Relaxed structures: Ni2AgZnF8

One point defect at a time was put into Ni2AgZnF8: F vacancy (next to 1 Ag, 1 F and 2 Ni); Ag-on-Ni antisite. The perfect cell has 24 atoms. Its lattice was held, and the atoms relaxed.

Ni2AgZnF8 (Cmmm), spin-polarized, not the ground state, relaxed in r2SCAN:
{"group": "Cmmm", "cell": {"a": 6.666, "b": 6.71, "c": 6.425}, "sites": [["Ag", "2a", 0, 0, 0], ["F", "4g", 0.184, 0.5, 0], ["F", "4h", 0.194, 0.5, 0.5], ["F", "8n", 0, 0.2098, 0.2743], ["Ni", "4l", 0, 0.5, 0.259], ["Zn", "2d", 0, 0, 0.5]]}

Ni2AgZnF8 (Cmmm), spin-polarized, not the ground state, relaxed in PBEsol (doubtful):
{"group": "Cmmm", "cell": {"a": 6.715, "b": 6.806, "c": 6.303}, "sites": [["Ag", "2a", 0, 0, 0], ["F", "4i", 0, 0.3231, 0], ["F", "4j", 0, 0.3082, 0.5], ["F", "8o", 0.2126, 0, 0.2748], ["Ni", "4l", 0, 0.5, 0.2563], ["Zn", "2d", 0, 0, 0.5]]}

A neutral F vacancy (next to 1 Ag, 1 F and 2 Ni) in Ni2AgZnF8 (Cmmm), 24-atom cell, spin-polarized, not the ground state, relaxed in r2SCAN:
{"group": "Imm2", "cell": {"a": 6.71, "b": 12.849, "c": 6.666}, "sites": [["Ag", "2a", 0, 0, 0.9611], ["Ag", "2b", 0, 0.5, 0.019], ["F", "2a", 0, 0, 0.5923], ["F", "2b", 0, 0.5, 0.337], ["F", "2b", 0, 0.5, 0.7008], ["F", "4d", 0, 0.2487, 0.6998], ["F", "4d", 0, 0.2641, 0.3082], ["F", "8e", 0.2064, 0.134, 0.0215], ["F", "8e", 0.2118, 0.359, 0.9852], ["Ni", "4d", 0, 0.1427, 0.4885], ["Ni", "4d", 0, 0.3754, 0.5192], ["Zn", "4d", 0, 0.249, 0.0042]]}

A neutral F vacancy (next to 1 Ag, 1 F and 2 Ni) in Ni2AgZnF8 (Cmmm), 24-atom cell, spin-polarized, not the ground state, relaxed in PBEsol:
{"group": "Imm2", "cell": {"a": 6.715, "b": 12.606, "c": 6.806}, "sites": [["Ag", "2a", 0, 0, 0.9813], ["Ag", "2b", 0, 0.5, 0.0496], ["F", "2a", 0, 0, 0.303], ["F", "2a", 0, 0, 0.6615], ["F", "2b", 0, 0.5, 0.4063], ["F", "4d", 0, 0.2363, 0.6897], ["F", "4d", 0, 0.2493, 0.3006], ["F", "8e", 0.2076, 0.3663, 0.9803], ["F", "8e", 0.2147, 0.1414, 0.0125], ["Ni", "4d", 0, 0.1232, 0.4822], ["Ni", "4d", 0, 0.3559, 0.508], ["Zn", "4d", 0, 0.251, 0.9946]]}

A neutral Ag-on-Ni antisite in Ni2AgZnF8 (Cmmm), 24-atom cell, spin-polarized, not the ground state, relaxed in r2SCAN:
24
Lattice="-6.708 0 -0.1669 0 -6.6658 0 3.1941 3.3329 6.5062" pbc="T T T"
F -0.001 -4.563 0.042
F -0.001 -2.103 0.042
F -4.791 -3.333 1.645
F -5.434 0 1.626
Ag -3.395 0 1.583
F -2.005 -3.333 1.714
Ni -0.041 -3.333 1.656
F -1.361 0 1.727
Zn -3.434 -3.333 3.147
F -0.079 -4.634 3.171
F -0.079 -2.032 3.171
Zn -0.081 0 3.269
F -3.44 -1.363 3.373
F -3.44 1.363 3.373
F -2.037 -3.333 4.609
F -1.528 0 4.634
Ni -0.116 -3.333 4.679
F 1.805 -3.333 4.705
F 1.295 0 4.704
Ni -3.475 0 4.77
F -0.153 -2.062 6.164
F -0.153 2.062 6.164
Ag -3.513 -3.333 6.291
Ag -0.159 0 6.401

A neutral Ag-on-Ni antisite in Ni2AgZnF8 (Cmmm), 24-atom cell, spin-polarized, not the ground state, relaxed in PBEsol:
24
Lattice="-6.7125 0 -0.1671 0 -6.8063 0 3.1994 3.4031 6.3844" pbc="T T T"
Ag -3.356 -3.403 -0.079
F -0.001 -4.615 0.05
F -0.001 -2.191 0.05
Ag -3.397 0 1.549
F -4.807 -3.403 1.624
Ni -0.04 -3.403 1.607
F -5.456 0 1.576
F -1.992 -3.403 1.694
F -1.342 0 1.678
F -0.078 -4.701 3.126
Zn -3.436 -3.403 3.103
F -0.078 -2.105 3.126
Zn -0.08 0 3.204
F -3.442 -1.42 3.348
F -3.442 1.42 3.348
F -1.98 -3.403 4.546
Ni -0.114 -3.403 4.578
F 1.751 -3.403 4.638
F -1.542 0 4.551
F 1.314 0 4.622
Ni -3.475 0 4.693
F -0.148 -2.131 5.958
F -0.148 2.131 5.958
Ag -3.511 -3.403 6.144
